Relaxed structures: BaCa2CuSi2O8

In BaCa2CuSi2O8, every Ba atom was replaced by Sr or Pb. Each began in the structure of BaCa2CuSi2O8, and the atoms and the lattice relaxed within its symmetry.

BaCa2CuSi2O8 (P-3m1), spin-polarized, unstable to distortion according to a learned potential, relaxed in LDA+U (GPAW):
{"group": "P-3m1", "cell": {"a": 5.364, "c": 6.694}, "sites": [["Ba", "1a", 0, 0, 0], ["Ca", "2d", "1/3", "2/3", 0.3532], ["Cu", "1b", 0, 0, 0.5], ["O", "2d", "1/3", "2/3", 0.0234], ["O", "6i", 0.1739, 0.3477, 0.6779], ["Si", "2d", "1/3", "2/3", 0.7827]]}

BaCa2CuSi2O8 (P-3m1), spin-polarized, unstable to distortion according to a learned potential, relaxed in revTPSS (VASP):
{"group": "P-3m1", "cell": {"a": 5.456, "c": 6.802}, "sites": [["Ba", "1a", 0, 0, 0], ["Ca", "2d", "1/3", "2/3", 0.3506], ["Cu", "1b", 0, 0, 0.5], ["O", "2d", "1/3", "2/3", 0.0194], ["O", "6i", 0.1751, 0.3501, 0.6796], ["Si", "2d", "1/3", "2/3", 0.782]]}

SrCa2CuSi2O8 (P-3m1), spin-polarized, unstable to distortion according to a learned potential, relaxed in PBEsol (VASP):
{"group": "P-3m1", "cell": {"a": 5.37, "c": 6.685}, "sites": [["Ca", "2d", "1/3", "2/3", 0.3517], ["Cu", "1b", 0, 0, 0.5], ["O", "2d", "1/3", "2/3", 0.0283], ["O", "6i", 0.1721, 0.3442, 0.6878], ["Si", "2d", "1/3", "2/3", 0.7883], ["Sr", "1a", 0, 0, 0]]}

SrCa2CuSi2O8 (P-3m1), spin-polarized, unstable to distortion according to a learned potential, relaxed in revTPSS (VASP):
{"group": "P-3m1", "cell": {"a": 5.398, "c": 6.736}, "sites": [["Ca", "2d", "1/3", "2/3", 0.3529], ["Cu", "1b", 0, 0, 0.5], ["O", "2d", "1/3", "2/3", 0.0268], ["O", "6i", 0.1727, 0.3454, 0.6878], ["Si", "2d", "1/3", "2/3", 0.7884], ["Sr", "1a", 0, 0, 0]]}

PbCa2CuSi2O8 (P-3m1), spin-polarized, unstable to distortion according to a learned potential, relaxed in PBEsol (VASP):
{"group": "P-3m1", "cell": {"a": 5.385, "c": 6.707}, "sites": [["Ca", "2d", "1/3", "2/3", 0.3496], ["Cu", "1b", 0, 0, 0.5], ["O", "2d", "1/3", "2/3", 0.0269], ["O", "6i", 0.1729, 0.3458, 0.685], ["Pb", "1a", 0, 0, 0], ["Si", "2d", "1/3", "2/3", 0.7876]]}

PbCa2CuSi2O8 (P-3m1), spin-polarized, unstable to distortion according to a learned potential, relaxed in LDA+U (GPAW):
{"group": "P-3m1", "cell": {"a": 5.319, "c": 6.638}, "sites": [["Ca", "2d", "1/3", "2/3", 0.3536], ["Cu", "1b", 0, 0, 0.5], ["O", "2d", "1/3", "2/3", 0.0303], ["O", "6i", 0.1721, 0.3441, 0.6841], ["Pb", "1a", 0, 0, 0], ["Si", "2d", "1/3", "2/3", 0.7892]]}

PbCa2CuSi2O8 (P-3m1), spin-polarized, unstable to distortion according to a learned potential, relaxed in revTPSS (VASP):
{"group": "P-3m1", "cell": {"a": 5.41, "c": 6.755}, "sites": [["Ca", "2d", "1/3", "2/3", 0.3508], ["Cu", "1b", 0, 0, 0.5], ["O", "2d", "1/3", "2/3", 0.0256], ["O", "6i", 0.1734, 0.3469, 0.6851], ["Pb", "1a", 0, 0, 0], ["Si", "2d", "1/3", "2/3", 0.7878]]}

PbCa2CuSi2O8 (P-3m1), held on the lattice of BaCa2CuSi2O8, spin-polarized, relaxed in r2SCAN (VASP):
{"group": "P-3m1", "cell": {"a": 5.445, "c": 6.783}, "sites": [["Ca", "2d", "1/3", "2/3", 0.3446], ["Cu", "1b", 0, 0, 0.5], ["O", "2d", "1/3", "2/3", 0.0199], ["O", "6i", 0.1743, 0.3486, 0.6846], ["Pb", "1a", 0, 0, 0], ["Si", "2d", "1/3", "2/3", 0.784]]}

PbCa2CuSi2O8 (P-3m1), held on the lattice of BaCa2CuSi2O8, spin-polarized, relaxed in PBEsol (VASP):
{"group": "P-3m1", "cell": {"a": 5.426, "c": 6.751}, "sites": [["Ca", "2d", "1/3", "2/3", 0.3462], ["Cu", "1b", 0, 0, 0.5], ["O", "2d", "1/3", "2/3", 0.0242], ["O", "6i", 0.1732, 0.3464, 0.685], ["Pb", "1a", 0, 0, 0], ["Si", "2d", "1/3", "2/3", 0.7859]]}

PbCa2CuSi2O8 (P-3m1), held on the lattice of BaCa2CuSi2O8, spin-polarized, relaxed in revTPSS (VASP):
{"group": "P-3m1", "cell": {"a": 5.456, "c": 6.803}, "sites": [["Ca", "2d", "1/3", "2/3", 0.3473], ["Cu", "1b", 0, 0, 0.5], ["O", "2d", "1/3", "2/3", 0.0227], ["O", "6i", 0.1738, 0.3477, 0.6851], ["Pb", "1a", 0, 0, 0], ["Si", "2d", "1/3", "2/3", 0.7859]]}
